Relaxed structures: C18Br2F10N2S2

Hydrostatic pressure was applied to C18Br2F10N2S2. The atoms and the lattice relaxed at each pressure.

C18Br2F10N2S2 (P21/c), relaxed in HSE06+D3 (VASP):
{"group": "P2_1/c", "cell": {"a": 9.951, "b": 16.378, "c": 6.252, "beta": 101.93}, "sites": [["Br", "4e", 0.0825, 0.1867, 0.128], ["C", "4e", 0.0316, 0.0261, 0.5892], ["C", "4e", 0.084, 0.1164, 0.8962], ["C", "4e", 0.196, 0.0884, 0.8215], ["C", "4e", 0.3409, 0.1066, 0.9167], ["C", "4e", 0.3806, 0.6333, 0.4033], ["C", "4e", 0.3996, 0.0822, 0.1281], ["C", "4e", 0.426, 0.1456, 0.7983], ["C", "4e", 0.4363, 0.6586, 0.6144], ["C", "4e", 0.4634, 0.5957, 0.28], ["F", "4e", 0.2484, 0.6459, 0.3194], ["F", "4e", 0.3239, 0.0426, 0.2471], ["F", "4e", 0.3564, 0.6965, 0.7302], ["F", "4e", 0.3752, 0.1729, 0.5965], ["F", "4e", 0.4114, 0.5721, 0.0764], ["N", "4e", 0.1639, 0.0374, 0.6469], ["S", "4e", 0.0645, 0.5781, 0.7563]]}

C18Br2F10N2S2 (P21/c), relaxed in rVV10 (our DFT code):
{"group": "P2_1/c", "cell": {"a": 9.898, "b": 15.526, "c": 6.219, "beta": 100.31}, "sites": [["Br", "4e", 0.0861, 0.1904, 0.1535], ["C", "4e", 0.0319, 0.0265, 0.5902], ["C", "4e", 0.0856, 0.1177, 0.9101], ["C", "4e", 0.1981, 0.0902, 0.8242], ["C", "4e", 0.3438, 0.1085, 0.9141], ["C", "4e", 0.3738, 0.6319, 0.4164], ["C", "4e", 0.4018, 0.0834, 0.127], ["C", "4e", 0.4285, 0.6582, 0.6289], ["C", "4e", 0.4321, 0.147, 0.7891], ["C", "4e", 0.4595, 0.5953, 0.2861], ["F", "4e", 0.2391, 0.6432, 0.3377], ["F", "4e", 0.3233, 0.0431, 0.253], ["F", "4e", 0.3453, 0.6962, 0.7509], ["F", "4e", 0.3822, 0.1762, 0.5851], ["F", "4e", 0.4087, 0.5705, 0.0803], ["N", "4e", 0.1654, 0.039, 0.6426], ["S", "4e", 0.0663, 0.5787, 0.7401]]}

C18Br2F10N2S2 (P21/c), relaxed in r2SCAN+D3(BJ) (our DFT code):
{"group": "P2_1/c", "cell": {"a": 9.939, "b": 15.586, "c": 6.242, "beta": 101.0}, "sites": [["Br", "4e", 0.089, 0.1881, 0.1458], ["C", "4e", 0.0324, 0.0261, 0.59], ["C", "4e", 0.0876, 0.1164, 0.9068], ["C", "4e", 0.1987, 0.0885, 0.8229], ["C", "4e", 0.3434, 0.1066, 0.9137], ["C", "4e", 0.3771, 0.6322, 0.4138], ["C", "4e", 0.4013, 0.0825, 0.1262], ["C", "4e", 0.4302, 0.1447, 0.7901], ["C", "4e", 0.4318, 0.6572, 0.626], ["C", "4e", 0.4613, 0.5954, 0.2857], ["F", "4e", 0.2451, 0.6447, 0.3343], ["F", "4e", 0.325, 0.0429, 0.2493], ["F", "4e", 0.3509, 0.695, 0.745], ["F", "4e", 0.3808, 0.1721, 0.5882], ["F", "4e", 0.4106, 0.5715, 0.0824], ["N", "4e", 0.1648, 0.0379, 0.643], ["S", "4e", 0.0632, 0.5781, 0.7434]]}

C18Br2F10N2S2 (P21/c), relaxed in r2SCAN+D3(BJ)-ATM (our DFT code):
{"group": "P2_1/c", "cell": {"a": 9.973, "b": 15.593, "c": 6.287, "beta": 101.48}, "sites": [["Br", "4e", 0.0886, 0.1877, 0.1429], ["C", "4e", 0.0323, 0.026, 0.59], ["C", "4e", 0.0875, 0.116, 0.9057], ["C", "4e", 0.1984, 0.0882, 0.8238], ["C", "4e", 0.3429, 0.1063, 0.9156], ["C", "4e", 0.3781, 0.6322, 0.4101], ["C", "4e", 0.4009, 0.0825, 0.1276], ["C", "4e", 0.4293, 0.1442, 0.7936], ["C", "4e", 0.4329, 0.6569, 0.6217], ["C", "4e", 0.4619, 0.5956, 0.2835], ["F", "4e", 0.2463, 0.645, 0.3296], ["F", "4e", 0.325, 0.043, 0.2493], ["F", "4e", 0.3523, 0.6945, 0.7394], ["F", "4e", 0.3798, 0.1713, 0.5921], ["F", "4e", 0.4111, 0.572, 0.0808], ["N", "4e", 0.1646, 0.0378, 0.6445], ["S", "4e", 0.0631, 0.5779, 0.7457]]}

C18Br2F10N2S2 (P21/c), at 2 GPa, relaxed in HSE06+D3 (VASP):
{"group": "P2_1/c", "cell": {"a": 9.66, "b": 15.15, "c": 6.099, "beta": 100.4}, "sites": [["Br", "4e", 0.0857, 0.192, 0.1563], ["C", "4e", 0.0321, 0.0273, 0.5915], ["C", "4e", 0.0855, 0.1194, 0.9131], ["C", "4e", 0.1999, 0.0926, 0.8255], ["C", "4e", 0.3479, 0.1113, 0.9173], ["C", "4e", 0.366, 0.6323, 0.4078], ["C", "4e", 0.4049, 0.0852, 0.1323], ["C", "4e", 0.42, 0.6599, 0.6224], ["C", "4e", 0.4384, 0.1501, 0.7927], ["C", "4e", 0.4544, 0.5961, 0.2778], ["F", "4e", 0.2299, 0.6426, 0.3268], ["F", "4e", 0.3239, 0.045, 0.2564], ["F", "4e", 0.3341, 0.6978, 0.7425], ["F", "4e", 0.3894, 0.1805, 0.5882], ["F", "4e", 0.4049, 0.5709, 0.0705], ["N", "4e", 0.1672, 0.0407, 0.6425], ["S", "4e", 0.0661, 0.579, 0.7388]]}

C18Br2F10N2S2 (P21/c), at 2 GPa, relaxed in rVV10 (our DFT code):
{"group": "P2_1/c", "cell": {"a": 9.664, "b": 14.708, "c": 6.113, "beta": 99.36}, "sites": [["Br", "4e", 0.0883, 0.1928, 0.1734], ["C", "4e", 0.0323, 0.0272, 0.5919], ["C", "4e", 0.0865, 0.1185, 0.9229], ["C", "4e", 0.2013, 0.0923, 0.8285], ["C", "4e", 0.3492, 0.1112, 0.9166], ["C", "4e", 0.3626, 0.6314, 0.416], ["C", "4e", 0.4062, 0.0854, 0.1326], ["C", "4e", 0.4163, 0.6591, 0.6313], ["C", "4e", 0.4413, 0.1497, 0.7876], ["C", "4e", 0.4524, 0.596, 0.2812], ["F", "4e", 0.2249, 0.6414, 0.3382], ["F", "4e", 0.3239, 0.0446, 0.2617], ["F", "4e", 0.3287, 0.6975, 0.7556], ["F", "4e", 0.3921, 0.1811, 0.5814], ["F", "4e", 0.4032, 0.5706, 0.0722], ["N", "4e", 0.1683, 0.0411, 0.6405], ["S", "4e", 0.068, 0.5787, 0.7287]]}

C18Br2F10N2S2 (P21/c), at 2 GPa, relaxed in r2SCAN+D3(BJ) (our DFT code):
{"group": "P2_1/c", "cell": {"a": 9.66, "b": 14.656, "c": 6.112, "beta": 99.81}, "sites": [["Br", "4e", 0.0897, 0.1917, 0.1681], ["C", "4e", 0.0326, 0.027, 0.592], ["C", "4e", 0.0877, 0.1179, 0.9211], ["C", "4e", 0.2017, 0.0913, 0.8283], ["C", "4e", 0.3492, 0.1103, 0.9173], ["C", "4e", 0.3643, 0.6316, 0.413], ["C", "4e", 0.4059, 0.085, 0.1332], ["C", "4e", 0.4179, 0.6585, 0.6282], ["C", "4e", 0.4405, 0.1484, 0.7891], ["C", "4e", 0.4533, 0.5962, 0.2796], ["F", "4e", 0.2287, 0.6426, 0.3349], ["F", "4e", 0.3252, 0.0447, 0.2598], ["F", "4e", 0.3319, 0.6966, 0.75], ["F", "4e", 0.3919, 0.1784, 0.5847], ["F", "4e", 0.4045, 0.5713, 0.0727], ["N", "4e", 0.168, 0.0405, 0.6414], ["S", "4e", 0.066, 0.5785, 0.7308]]}

C18Br2F10N2S2 (P21/c), at 2 GPa, relaxed in r2SCAN+D3(BJ)-ATM (our DFT code):
{"group": "P2_1/c", "cell": {"a": 9.667, "b": 14.678, "c": 6.133, "beta": 100.14}, "sites": [["Br", "4e", 0.0903, 0.1917, 0.1663], ["C", "4e", 0.0327, 0.027, 0.5919], ["C", "4e", 0.0881, 0.1178, 0.9203], ["C", "4e", 0.202, 0.0913, 0.8285], ["C", "4e", 0.3496, 0.1102, 0.9183], ["C", "4e", 0.3638, 0.6318, 0.4104], ["C", "4e", 0.4065, 0.0851, 0.134], ["C", "4e", 0.4176, 0.6585, 0.6255], ["C", "4e", 0.4408, 0.1482, 0.791], ["C", "4e", 0.4526, 0.5965, 0.2779], ["F", "4e", 0.2281, 0.6429, 0.3317], ["F", "4e", 0.3259, 0.0449, 0.2598], ["F", "4e", 0.3316, 0.6965, 0.7463], ["F", "4e", 0.3921, 0.1781, 0.5868], ["F", "4e", 0.4037, 0.572, 0.0712], ["N", "4e", 0.1681, 0.0405, 0.6419], ["S", "4e", 0.0657, 0.5784, 0.732]]}

C18Br2F10N2S2 (P21/c), at 4 GPa, relaxed in HSE06+D3 (VASP):
{"group": "P2_1/c", "cell": {"a": 9.534, "b": 14.449, "c": 6.061, "beta": 99.7}, "sites": [["Br", "4e", 0.0876, 0.1936, 0.1695], ["C", "4e", 0.0323, 0.0277, 0.5927], ["C", "4e", 0.0863, 0.1193, 0.9225], ["C", "4e", 0.2017, 0.0932, 0.8292], ["C", "4e", 0.3508, 0.1123, 0.9189], ["C", "4e", 0.3603, 0.6317, 0.4103], ["C", "4e", 0.4071, 0.0859, 0.135], ["C", "4e", 0.4136, 0.6596, 0.626], ["C", "4e", 0.4434, 0.1507, 0.7908], ["C", "4e", 0.4508, 0.5963, 0.2768], ["F", "4e", 0.2226, 0.6414, 0.3313], ["F", "4e", 0.3239, 0.0455, 0.2614], ["F", "4e", 0.3251, 0.6975, 0.7483], ["F", "4e", 0.3945, 0.1822, 0.5855], ["F", "4e", 0.4022, 0.571, 0.0682], ["N", "4e", 0.1688, 0.0418, 0.6414], ["S", "4e", 0.0667, 0.5788, 0.7307]]}

C18Br2F10N2S2 (P21/c), at 4 GPa, relaxed in rVV10 (our DFT code):
{"group": "P2_1/c", "cell": {"a": 9.538, "b": 14.21, "c": 6.071, "beta": 99.03}, "sites": [["Br", "4e", 0.0901, 0.1942, 0.1829], ["C", "4e", 0.0325, 0.0276, 0.5927], ["C", "4e", 0.0872, 0.1183, 0.9301], ["C", "4e", 0.2031, 0.0929, 0.8316], ["C", "4e", 0.3522, 0.1124, 0.919], ["C", "4e", 0.3566, 0.631, 0.4145], ["C", "4e", 0.4087, 0.0865, 0.1366], ["C", "4e", 0.4099, 0.6592, 0.6311], ["C", "4e", 0.4461, 0.1507, 0.7879], ["C", "4e", 0.4484, 0.5966, 0.2775], ["F", "4e", 0.2172, 0.6406, 0.3369], ["F", "4e", 0.3201, 0.698, 0.756], ["F", "4e", 0.3243, 0.0457, 0.267], ["F", "4e", 0.3969, 0.1831, 0.5807], ["F", "4e", 0.4, 0.5714, 0.0667], ["N", "4e", 0.17, 0.0422, 0.6399], ["S", "4e", 0.0688, 0.5784, 0.7235]]}

C18Br2F10N2S2 (P21/c), at 4 GPa, relaxed in r2SCAN+D3(BJ) (our DFT code):
{"group": "P2_1/c", "cell": {"a": 9.524, "b": 14.139, "c": 6.059, "beta": 99.31}, "sites": [["Br", "4e", 0.0911, 0.1934, 0.1785], ["C", "4e", 0.0328, 0.0274, 0.5929], ["C", "4e", 0.0881, 0.1179, 0.9288], ["C", "4e", 0.2035, 0.0921, 0.8313], ["C", "4e", 0.3522, 0.1117, 0.9192], ["C", "4e", 0.3581, 0.6312, 0.4131], ["C", "4e", 0.4084, 0.0862, 0.1366], ["C", "4e", 0.4114, 0.6589, 0.6297], ["C", "4e", 0.4453, 0.1497, 0.7883], ["C", "4e", 0.4492, 0.5968, 0.2768], ["F", "4e", 0.2206, 0.6416, 0.336], ["F", "4e", 0.323, 0.6973, 0.7527], ["F", "4e", 0.3255, 0.0456, 0.2651], ["F", "4e", 0.3967, 0.1809, 0.5829], ["F", "4e", 0.4012, 0.5718, 0.0683], ["N", "4e", 0.1697, 0.0416, 0.6404], ["S", "4e", 0.067, 0.5783, 0.7248]]}

C18Br2F10N2S2 (P21/c), at 4 GPa, relaxed in r2SCAN+D3(BJ)-ATM (our DFT code):
{"group": "P2_1/c", "cell": {"a": 9.529, "b": 14.171, "c": 6.066, "beta": 99.44}, "sites": [["Br", "4e", 0.0916, 0.1933, 0.1776], ["C", "4e", 0.0328, 0.0274, 0.5928], ["C", "4e", 0.0884, 0.1179, 0.9282], ["C", "4e", 0.2036, 0.0921, 0.8312], ["C", "4e", 0.3523, 0.1116, 0.9194], ["C", "4e", 0.3579, 0.6313, 0.4122], ["C", "4e", 0.4087, 0.0862, 0.1367], ["C", "4e", 0.4113, 0.6589, 0.6287], ["C", "4e", 0.4454, 0.1496, 0.7889], ["C", "4e", 0.449, 0.5968, 0.2763], ["F", "4e", 0.2205, 0.6417, 0.3348], ["F", "4e", 0.323, 0.6973, 0.7513], ["F", "4e", 0.3259, 0.0456, 0.2648], ["F", "4e", 0.3968, 0.1807, 0.5835], ["F", "4e", 0.4009, 0.5721, 0.0677], ["N", "4e", 0.1698, 0.0416, 0.6405], ["S", "4e", 0.0668, 0.5783, 0.7253]]}

C18Br2F10N2S2 (P21/c), at 8 GPa, relaxed in HSE06+D3 (VASP):
{"group": "P2_1/c", "cell": {"a": 9.354, "b": 13.715, "c": 5.973, "beta": 98.68}, "sites": [["Br", "4e", 0.0904, 0.1954, 0.1855], ["C", "4e", 0.0326, 0.0281, 0.5941], ["C", "4e", 0.087, 0.1184, 0.9343], ["C", "4e", 0.204, 0.0936, 0.8331], ["C", "4e", 0.3531, 0.6309, 0.4141], ["C", "4e", 0.3543, 0.1134, 0.9201], ["C", "4e", 0.4059, 0.6597, 0.6318], ["C", "4e", 0.4097, 0.0869, 0.1384], ["C", "4e", 0.4464, 0.5966, 0.2755], ["C", "4e", 0.4491, 0.1517, 0.787], ["F", "4e", 0.2133, 0.6401, 0.3372], ["F", "4e", 0.3144, 0.6981, 0.7568], ["F", "4e", 0.3236, 0.0462, 0.2684], ["F", "4e", 0.3989, 0.5715, 0.0644], ["F", "4e", 0.4, 0.1843, 0.5799], ["N", "4e", 0.1711, 0.043, 0.6392], ["S", "4e", 0.0677, 0.5783, 0.7207]]}

C18Br2F10N2S2 (P21/c), at 8 GPa, relaxed in rVV10 (our DFT code):
{"group": "P2_1/c", "cell": {"a": 9.38, "b": 13.578, "c": 6.003, "beta": 98.32}, "sites": [["Br", "4e", 0.0923, 0.1958, 0.1946], ["C", "4e", 0.0328, 0.0281, 0.5934], ["C", "4e", 0.0876, 0.1174, 0.9391], ["C", "4e", 0.205, 0.0932, 0.8346], ["C", "4e", 0.3503, 0.6302, 0.4167], ["C", "4e", 0.3552, 0.1135, 0.9202], ["C", "4e", 0.4033, 0.6593, 0.6349], ["C", "4e", 0.4109, 0.0876, 0.1396], ["C", "4e", 0.4446, 0.597, 0.2758], ["C", "4e", 0.451, 0.1515, 0.7852], ["F", "4e", 0.209, 0.6394, 0.34], ["F", "4e", 0.311, 0.6987, 0.7617], ["F", "4e", 0.324, 0.0463, 0.2723], ["F", "4e", 0.3971, 0.5719, 0.0631], ["F", "4e", 0.4013, 0.185, 0.5767], ["N", "4e", 0.1721, 0.0434, 0.6378], ["S", "4e", 0.0698, 0.5781, 0.717]]}

C18Br2F10N2S2 (P21/c), at 8 GPa, relaxed in r2SCAN+D3(BJ) (our DFT code):
{"group": "P2_1/c", "cell": {"a": 9.355, "b": 13.503, "c": 5.983, "beta": 98.48}, "sites": [["Br", "4e", 0.0934, 0.1952, 0.1908], ["C", "4e", 0.033, 0.028, 0.5937], ["C", "4e", 0.0885, 0.1171, 0.9382], ["C", "4e", 0.2054, 0.0925, 0.8343], ["C", "4e", 0.3513, 0.6305, 0.4162], ["C", "4e", 0.3553, 0.1129, 0.9201], ["C", "4e", 0.4043, 0.659, 0.6344], ["C", "4e", 0.4108, 0.0873, 0.1393], ["C", "4e", 0.4451, 0.5972, 0.2757], ["C", "4e", 0.4505, 0.1508, 0.785], ["F", "4e", 0.2118, 0.6403, 0.3404], ["F", "4e", 0.3132, 0.698, 0.7598], ["F", "4e", 0.3253, 0.0461, 0.2704], ["F", "4e", 0.3981, 0.5722, 0.0651], ["F", "4e", 0.4016, 0.1831, 0.578], ["N", "4e", 0.1719, 0.0428, 0.6381], ["S", "4e", 0.0682, 0.5781, 0.7176]]}

C18Br2F10N2S2 (P21/c), at 8 GPa, relaxed in r2SCAN+D3(BJ)-ATM (our DFT code):
{"group": "P2_1/c", "cell": {"a": 9.356, "b": 13.529, "c": 5.987, "beta": 98.58}, "sites": [["Br", "4e", 0.0937, 0.1952, 0.1902], ["C", "4e", 0.0331, 0.0279, 0.5937], ["C", "4e", 0.0887, 0.1171, 0.9378], ["C", "4e", 0.2056, 0.0925, 0.8342], ["C", "4e", 0.3511, 0.6305, 0.4154], ["C", "4e", 0.3555, 0.1129, 0.9202], ["C", "4e", 0.4041, 0.6591, 0.6335], ["C", "4e", 0.411, 0.0873, 0.1395], ["C", "4e", 0.4448, 0.5973, 0.2752], ["C", "4e", 0.4506, 0.1508, 0.7855], ["F", "4e", 0.2116, 0.6404, 0.3394], ["F", "4e", 0.3131, 0.6981, 0.7585], ["F", "4e", 0.3256, 0.0463, 0.2703], ["F", "4e", 0.3978, 0.5723, 0.0645], ["F", "4e", 0.4017, 0.183, 0.5785], ["N", "4e", 0.172, 0.0428, 0.6383], ["S", "4e", 0.0681, 0.578, 0.7179]]}
